Relaxed structures: KSrZrNbO6

Biaxial strain was applied to KSrZrNbO6 in the (001) plane. Positive strain is tensile. The atoms and the rest of the lattice relaxed, so that the only stress is the imposed one.

KSrZrNbO6 (P4/nmm), +0.75% biaxial strain in the (001) plane, relaxed in r2SCAN (VASP):
{"group": "P4/nmm", "origin": 2, "cell": {"a": 5.816, "c": 8.138}, "sites": [["K", "2c", 0.25, 0.25, 0.7488], ["Nb", "2a", 0.25, 0.75, 0], ["O", "4d", 0, 0, 0], ["O", "4e", 0, 0, 0.5], ["O", "4f", 0.25, 0.75, 0.238], ["Sr", "2c", 0.25, 0.25, 0.2606], ["Zr", "2b", 0.25, 0.75, 0.5]]}

KSrZrNbO6 (P4/nmm), +0.75% biaxial strain in the (001) plane, relaxed in PBEsol (VASP):
{"group": "P4/nmm", "origin": 2, "cell": {"a": 5.796, "c": 8.11}, "sites": [["K", "2c", 0.25, 0.25, 0.7489], ["Nb", "2a", 0.25, 0.75, 0], ["O", "4d", 0, 0, 0], ["O", "4e", 0, 0, 0.5], ["O", "4f", 0.25, 0.75, 0.2386], ["Sr", "2c", 0.25, 0.25, 0.2617], ["Zr", "2b", 0.25, 0.75, 0.5]]}

KSrZrNbO6 (P4/nmm), +1.5% biaxial strain in the (001) plane, relaxed in r2SCAN (VASP):
{"group": "P4/nmm", "origin": 2, "cell": {"a": 5.86, "c": 8.113}, "sites": [["K", "2c", 0.25, 0.25, 0.7491], ["Nb", "2a", 0.25, 0.75, 0], ["O", "4d", 0, 0, 0], ["O", "4e", 0, 0, 0.5], ["O", "4f", 0.25, 0.75, 0.2382], ["Sr", "2c", 0.25, 0.25, 0.2608], ["Zr", "2b", 0.25, 0.75, 0.5]]}

KSrZrNbO6 (P4/nmm), +1.5% biaxial strain in the (001) plane, relaxed in PBEsol (VASP):
{"group": "P4/nmm", "origin": 2, "cell": {"a": 5.839, "c": 8.086}, "sites": [["K", "2c", 0.25, 0.25, 0.7493], ["Nb", "2a", 0.25, 0.75, 0], ["O", "4d", 0, 0, 0], ["O", "4e", 0, 0, 0.5], ["O", "4f", 0.25, 0.75, 0.2387], ["Sr", "2c", 0.25, 0.25, 0.262], ["Zr", "2b", 0.25, 0.75, 0.5]]}

KSrZrNbO6 (P4/nmm), +2.25% biaxial strain in the (001) plane, relaxed in r2SCAN (VASP):
{"group": "P4/nmm", "origin": 2, "cell": {"a": 5.903, "c": 8.089}, "sites": [["K", "2c", 0.25, 0.25, 0.7493], ["Nb", "2a", 0.25, 0.75, 0], ["O", "4d", 0, 0, 0], ["O", "4e", 0, 0, 0.5], ["O", "4f", 0.25, 0.75, 0.2383], ["Sr", "2c", 0.25, 0.25, 0.2611], ["Zr", "2b", 0.25, 0.75, 0.5]]}

KSrZrNbO6 (P4/nmm), +2.25% biaxial strain in the (001) plane, relaxed in PBEsol (VASP):
{"group": "P4/nmm", "origin": 2, "cell": {"a": 5.882, "c": 8.063}, "sites": [["K", "2c", 0.25, 0.25, 0.7496], ["Nb", "2a", 0.25, 0.75, 0], ["O", "4d", 0, 0, 0], ["O", "4e", 0, 0, 0.5], ["O", "4f", 0.25, 0.75, 0.2388], ["Sr", "2c", 0.25, 0.25, 0.2624], ["Zr", "2b", 0.25, 0.75, 0.5]]}

KSrZrNbO6 (P4/nmm), +2.25% biaxial strain in the (001) plane, other dimensions held, relaxed in r2SCAN (VASP):
{"group": "P4/nmm", "origin": 2, "cell": {"a": 5.903, "c": 8.164}, "sites": [["K", "2c", 0.25, 0.25, 0.7495], ["Nb", "2a", 0.25, 0.75, 0], ["O", "4d", 0, 0, 0], ["O", "4e", 0, 0, 0.5], ["O", "4f", 0.25, 0.75, 0.2376], ["Sr", "2c", 0.25, 0.25, 0.2608], ["Zr", "2b", 0.25, 0.75, 0.5]]}

KSrZrNbO6 (P4/nmm), +2.25% biaxial strain in the (001) plane, other dimensions held, relaxed in PBEsol (VASP):
{"group": "P4/nmm", "origin": 2, "cell": {"a": 5.882, "c": 8.135}, "sites": [["K", "2c", 0.25, 0.25, 0.7497], ["Nb", "2a", 0.25, 0.75, 0], ["O", "4d", 0, 0, 0], ["O", "4e", 0, 0, 0.5], ["O", "4f", 0.25, 0.75, 0.2382], ["Sr", "2c", 0.25, 0.25, 0.2621], ["Zr", "2b", 0.25, 0.75, 0.5]]}
